Relaxed structures: MgHg4Te5

In MgHg4Te5, one Hg atom in 12 (site 3 of 4) was replaced by Al, Ga or In. All runs used one cell of 30 atoms, in which the atoms and the lattice relaxed.

MgHg4Te5 (Cm), relaxed in r2SCAN:
{"group": "Cm", "cell": {"a": 8.033, "b": 4.643, "c": 19.063, "beta": 98.11}, "sites": [["Hg", "2a", 0.2004, 0, 0.602], ["Hg", "2a", 0.3004, 0.5, 0.401], ["Hg", "2a", 0.3994, 0, 0.1992], ["Hg", "2a", 0.4998, 0.5, 0.9976], ["Mg", "2a", 0.0999, 0.5, 0.8014], ["Te", "2a", 0.0507, 0.5, 0.6526], ["Te", "2a", 0.1508, 0, 0.4515], ["Te", "2a", 0.25, 0.5, 0.2502], ["Te", "2a", 0.3503, 0, 0.0486], ["Te", "2a", 0.4483, 0.5, 0.8459]]}

MgHg4Te5 (Cm), relaxed in PBEsol:
{"group": "Cm", "cell": {"a": 7.967, "b": 4.602, "c": 18.894, "beta": 98.12}, "sites": [["Hg", "2a", 0.0003, 0, 0.0018], ["Hg", "2a", 0.1005, 0.5, 0.8005], ["Hg", "2a", 0.1996, 0, 0.5991], ["Hg", "2a", 0.2997, 0.5, 0.3985], ["Mg", "2a", 0.3999, 0, 0.1988], ["Te", "2a", 0.0513, 0, 0.1532], ["Te", "2a", 0.1498, 0.5, 0.951], ["Te", "2a", 0.2501, 0, 0.7498], ["Te", "2a", 0.3493, 0.5, 0.5489], ["Te", "2a", 0.4495, 0, 0.3484]]}

Al substituting for Hg (site 3 of 4) in MgHg4Te5 (Cm), 1 in 12, relaxed in r2SCAN:
30
Lattice="-7.0054 4.0365 -0.0002 7.0124 4.0486 0.0003 -2.338 -1.3498 -18.5654" pbc="T T T"
Hg -2.34 -1.315 -18.536
Hg 0.031 2.676 -18.536
Te -2.339 1.379 -17.674
Te -4.641 5.365 -17.674
Te -0.019 5.377 -17.67
Hg -2.339 1.344 -14.834
Hg -4.671 5.383 -14.834
Hg 0.021 5.399 -14.831
Te 0.001 0.006 -13.971
Te 2.345 4.042 -13.971
Te -2.324 4.045 -13.8
Hg -7.011 4.013 -11.147
Al -2.337 4.038 -11.142
Hg 2.316 4.052 -11.147
Te -4.521 2.777 -10.252
Te -0.147 2.768 -10.263
Te -2.342 6.569 -10.263
Hg -4.587 2.739 -7.308
Hg -0.088 2.747 -7.333
Hg -2.331 6.631 -7.333
Te -2.332 1.275 -6.509
Te 2.278 1.387 -6.509
Te 0.063 5.424 -6.498
Mg -2.331 1.338 -3.68
Mg 2.333 1.357 -3.679
Mg 0.015 5.396 -3.663
Te 0.006 0.007 -2.865
Te -2.333 4.041 -2.897
Te 2.349 4.046 -2.865
Hg -2.366 4.021 0.001

Al substituting for Hg (site 3 of 4) in MgHg4Te5 (Cm), 1 in 12, relaxed in PBEsol:
30
Lattice="-6.9439 4.0016 -0.0004 6.9504 4.0128 0.0008 -2.3183 -1.3384 -18.4139" pbc="T T T"
Hg -2.32 -1.308 -18.378
Hg -4.66 2.65 -18.406
Hg 0.026 2.654 -18.378
Te -2.32 1.364 -17.522
Te -4.604 5.32 -17.522
Te -0.017 5.331 -17.518
Hg -2.319 1.335 -14.709
Hg -4.628 5.335 -14.709
Hg 0.015 5.349 -14.707
Te 0 0.005 -13.857
Te 2.323 4.007 -13.856
Te -2.305 4.01 -13.702
Hg -6.949 3.987 -11.061
Hg 2.303 4.012 -11.06
Al -2.316 4.003 -11.048
Te -4.503 2.741 -10.171
Te -0.124 2.735 -10.176
Te -2.319 6.536 -10.176
Hg -4.563 2.706 -7.276
Hg -0.073 2.714 -7.287
Hg -2.311 6.59 -7.287
Te -2.314 1.272 -6.468
Te 2.264 1.369 -6.468
Te 0.056 5.373 -6.455
Mg -2.312 1.326 -3.653
Mg 2.311 1.343 -3.653
Mg 0.013 5.348 -3.635
Te -2.314 4.004 -2.852
Te 0.004 0.007 -2.822
Te 2.327 4.009 -2.822

Ga substituting for Hg (site 3 of 4) in MgHg4Te5 (Cm), 1 in 12, relaxed in r2SCAN:
30
Lattice="-7.0076 4.042 -0.0008 7.0108 4.0477 0.0016 -2.34 -1.351 -18.5566" pbc="T T T"
Hg -2.342 -1.316 -18.525
Hg 0.027 2.675 -18.524
Te -2.345 1.378 -17.664
Te -4.648 5.368 -17.664
Te -0.026 5.377 -17.663
Hg -2.34 1.347 -14.821
Hg -4.673 5.388 -14.821
Hg 0.011 5.399 -14.82
Te -0.002 0.003 -13.961
Te 2.34 4.042 -13.96
Te -2.33 4.047 -13.803
Hg -0.004 0.001 -11.136
Ga -2.338 4.042 -11.131
Hg 2.337 4.042 -11.136
Te -4.547 2.767 -10.259
Te -0.131 2.773 -10.253
Te -2.333 6.588 -10.253
Hg -4.603 2.734 -7.333
Hg -0.079 2.741 -7.324
Hg -2.335 6.649 -7.324
Te -2.34 1.286 -6.51
Te 2.282 1.377 -6.509
Te 0.052 5.422 -6.494
Mg -2.335 1.339 -3.68
Mg 2.33 1.354 -3.679
Mg 0.011 5.398 -3.66
Te 0.002 0.007 -2.864
Te -2.337 4.043 -2.898
Te 2.345 4.044 -2.864
Hg -2.369 4.024 0

Ga substituting for Hg (site 3 of 4) in MgHg4Te5 (Cm), 1 in 12, relaxed in PBEsol:
30
Lattice="-6.9428 4.0046 0 6.9462 4.0104 0 -2.3153 -1.3368 -18.4149" pbc="T T T"
Hg -2.317 -1.308 -18.381
Hg -4.655 2.655 -18.404
Hg 0.025 2.656 -18.381
Te -2.318 1.363 -17.52
Te -4.605 5.325 -17.52
Te -0.018 5.332 -17.523
Hg -2.317 1.342 -14.707
Hg -4.623 5.335 -14.707
Hg 0.008 5.347 -14.709
Te 0 0.005 -13.856
Te 2.32 4.006 -13.856
Te -2.306 4.011 -13.713
Hg -0.001 0.001 -11.062
Hg 2.317 4.007 -11.062
Ga -2.317 4.004 -11.042
Te -4.53 2.727 -10.171
Te -0.101 2.734 -10.172
Te -2.309 6.559 -10.172
Hg -4.581 2.697 -7.287
Hg -0.058 2.705 -7.29
Hg -2.313 6.61 -7.29
Te -2.315 1.287 -6.47
Te 2.273 1.36 -6.47
Te 0.039 5.365 -6.453
Mg -2.313 1.329 -3.654
Mg 2.311 1.341 -3.654
Mg 0.009 5.347 -3.634
Te 0.002 0.007 -2.823
Te -2.315 4.005 -2.848
Te 2.324 4.007 -2.823

In substituting for Hg (site 3 of 4) in MgHg4Te5 (Cm), 1 in 12, relaxed in r2SCAN:
30
Lattice="-7.0356 4.0569 -0.0002 7.0401 4.0646 0.0004 -2.3473 -1.3552 -18.6469" pbc="T T T"
Hg -2.35 -1.337 -18.635
Hg -4.71 2.693 -18.644
Hg 0.015 2.695 -18.634
Te -2.348 1.369 -17.779
Te -4.676 5.401 -17.779
Te -0.012 5.405 -17.78
Hg -2.344 1.326 -14.936
Hg 2.324 1.369 -14.935
Hg 0.031 5.431 -14.936
Te 0.003 0.003 -14.042
Te -2.339 4.062 -14.017
Te 2.352 4.063 -14.042
Hg -0.004 0 -11.218
In -2.348 4.057 -11.179
Hg 2.346 4.059 -11.218
Te -4.682 2.71 -10.245
Te -0.013 2.715 -10.244
Te -2.342 6.75 -10.244
Hg -4.662 2.721 -7.312
Hg -0.035 2.726 -7.311
Hg -2.344 6.726 -7.311
Te -2.347 1.326 -6.509
Te 2.323 1.367 -6.509
Te 0.023 5.426 -6.502
Mg -2.343 1.351 -3.677
Mg 2.346 1.358 -3.677
Mg 0.008 5.417 -3.668
Te 0.003 0.005 -2.887
Te -2.342 4.06 -2.899
Te 2.354 4.063 -2.887

In substituting for Hg (site 3 of 4) in MgHg4Te5 (Cm), 1 in 12, relaxed in PBEsol:
30
Lattice="-6.9721 4.0204 0 6.9764 4.0278 0.0001 -2.3255 -1.3426 -18.4888" pbc="T T T"
Hg -2.327 -1.328 -18.471
Hg -4.663 2.672 -18.478
Hg 0.013 2.674 -18.471
Te -2.325 1.353 -17.62
Te -4.636 5.356 -17.62
Te -0.008 5.359 -17.622
Hg -2.324 1.318 -14.805
Hg 2.307 1.354 -14.805
Hg 0.029 5.38 -14.806
Te 0.003 0.004 -13.922
Te -2.317 4.026 -13.913
Te 2.331 4.026 -13.922
Hg -0.002 0 -11.127
In -2.328 4.02 -11.083
Hg 2.325 4.023 -11.127
Te -4.658 2.674 -10.154
Te 0.007 2.681 -10.156
Te 4.652 2.691 -10.156
Hg -4.63 2.691 -7.267
Hg -0.026 2.696 -7.27
Hg -2.323 6.675 -7.27
Te -2.324 1.32 -6.466
Te 2.308 1.352 -6.466
Te 0.016 5.373 -6.458
Mg -2.322 1.339 -3.648
Mg 2.326 1.344 -3.648
Mg 0.006 5.367 -3.639
Te -2.322 4.023 -2.852
Te 0.003 0.004 -2.845
Te 2.332 4.026 -2.845
